Relaxed structures: GeO2

In GeO2 at 6 GPa, every Ge atom was replaced by C, Ti or Sn. Each began in the structure of GeO2, and the atoms and the lattice relaxed at 6 GPa within its symmetry.

CO2 (P41212), at 6 GPa, relaxed in LDA (VASP):
{"group": "P4_12_12", "cell": {"a": 3.944, "c": 5.43}, "sites": [["C", "4a", 0.18, 0.82, 0.25], ["O", "8b", 0.1674, 0.2252, 0.7856]]}

TiO2 (P41212), at 6 GPa, relaxed in LDA (VASP):
{"group": "P4_12_12", "cell": {"a": 3.734, "c": 9.241}, "sites": [["O", "8b", 0.2499, 0.25, 0.2113], ["Ti", "4a", 0.2499, 0.7501, 0.25]]}

SnO2 (P42/mnm), at 6 GPa, relaxed in LDA (VASP):
{"group": "P4_2/mnm", "cell": {"a": 4.677, "c": 3.183}, "sites": [["O", "4g", 0.1943, 0.8057, 0], ["Sn", "2b", 0, 0, 0.5]]}
